Relaxed structures: HfZrMoNi

In HfZrMoNi, a fraction x of the Mo atoms was replaced by V. Every composition used one cell of 8 atoms with 2 of these sites, and the atoms and the lattice relaxed.

HfZrMoNi (P4mm), relaxed in BEEF-vdW (VASP):
{"group": "P4mm", "cell": {"a": 3.306, "c": 6.439}, "sites": [["Hf", "1a", 0, 0, 0.9983], ["Mo", "1b", 0.5, 0.5, 0.2478], ["Ni", "1b", 0.5, 0.5, 0.7532], ["Zr", "1a", 0, 0, 0.5004]]}

Hf2Zr2VMoNi2 (I4mm), spin-polarized, relaxed in PBEsol (our DFT code):
{"group": "I4mm", "cell": {"a": 4.566, "c": 12.756}, "sites": [["Hf", "4b", 0, 0.5, 0.4978], ["Mo", "2a", 0, 0, 0.6237], ["Ni", "2a", 0, 0, 0.3751], ["Ni", "2a", 0, 0, 0.8783], ["V", "2a", 0, 0, 0.1243], ["Zr", "4b", 0, 0.5, 0.2514]]}

Hf2Zr2VMoNi2 (I4mm), spin-polarized, relaxed in BEEF-vdW (VASP) (doubtful):
{"group": "I4mm", "cell": {"a": 4.641, "c": 12.987}, "sites": [["Hf", "4b", 0, 0.5, 0.4977], ["Mo", "2a", 0, 0, 0.6235], ["Ni", "2a", 0, 0, 0.3749], ["Ni", "2a", 0, 0, 0.8791], ["V", "2a", 0, 0, 0.1242], ["Zr", "4b", 0, 0.5, 0.2513]]}

HfZrVNi (P4mm), spin-polarized, relaxed in r2SCAN (our DFT code):
{"group": "P4mm", "cell": {"a": 3.294, "c": 6.366}, "sites": [["Hf", "1a", 0, 0, 0.9911], ["Ni", "1b", 0.5, 0.5, 0.756], ["V", "1b", 0.5, 0.5, 0.2478], ["Zr", "1a", 0, 0, 0.5048]]}

HfZrVNi (P4mm), spin-polarized, relaxed in PBEsol (our DFT code):
{"group": "P4mm", "cell": {"a": 3.175, "c": 6.504}, "sites": [["Hf", "1b", 0.5, 0.5, 0.9945], ["Ni", "1a", 0, 0, 0.7542], ["V", "1a", 0, 0, 0.2474], ["Zr", "1b", 0.5, 0.5, 0.5036]]}

HfZrVNi (P4mm), spin-polarized, relaxed in BEEF-vdW (VASP) (doubtful):
{"group": "P4mm", "cell": {"a": 3.225, "c": 6.616}, "sites": [["Hf", "1b", 0.5, 0.5, 0.9952], ["Ni", "1a", 0, 0, 0.7552], ["V", "1a", 0, 0, 0.247], ["Zr", "1b", 0.5, 0.5, 0.5024]]}
